Cs2AgAuTe2 (P-6m2)

This crystal was derived from K2AgAuTe2 (P-6m2) by replacing K by Cs.

We optimised the atoms and lattice with plane-wave r2SCAN in our DFT code, keeping the symmetry. For comparison we relaxed it with the hybrid HSE06 (our DFT code), PBEsol (our DFT code) and the machine-learned potential MACE-MPA-0.

Computing times, on virtual CPUs of a shared AMD EPYC server
Method | k-points | One run
r2SCAN (our DFT code) | 9×9×4 | 88 s on 1 CPU
r2SCAN (VASP) | 9×9×4 | not given
PBEsol (our DFT code) | 9×9×4 | 59 s on 1 CPU
LAK (VASP) | 9×9×4 | not given
HSE06 (our DFT code) | 9×9×4 | 61 s on 8 CPUs
MACE-MPA-0 | n/a | under 1 s on 1 CPU
One run is the wall time to compute the 6-atom cell from scratch, at fixed geometry with those k-points, plus any analysis of its bands, orbitals and charges, which differs between methods.

Spin-orbit coupling is left out of the properties listed below, though the crystal holds Te.

The crystal is hexagonal (P-6m2). Its primitive cell in extended XYZ format, in Å:
6
Lattice="4.7946 0 0 -2.3973 4.1523 0 0 0 11.2462" pbc="T T T"
Cs 0 0 2.816
Cs 0 0 8.431
Ag 0 2.768 0
Te 0 2.768 5.623
Te 2.397 1.384 0
Au 2.397 1.384 5.623

Property | r2SCAN | HSE06 | PBEsol | MACE-MPA-0
Band gap (eV) | 0.00 | 0.15 | 0.00 | n/a
Formation energy (eV/atom) | −0.790 | −0.774 | −0.646 | −0.698
Volume per atom (Å³) | 37.32 | 37.65 | 35.70 | 38.55
Bulk modulus (GPa) | n/a | 26 | 29 | 23
Shear modulus (GPa) | n/a | 15 | 15 | 12
Debye temperature from elasticity (K) | n/a | 153 | 155 | 141
Highest TO phonon at Γ (cm⁻¹) | 136 | 137 | 146 | 140

It has no band gap in r2SCAN.

At 0 K, r2SCAN finds no imaginary vibration at the zone centre.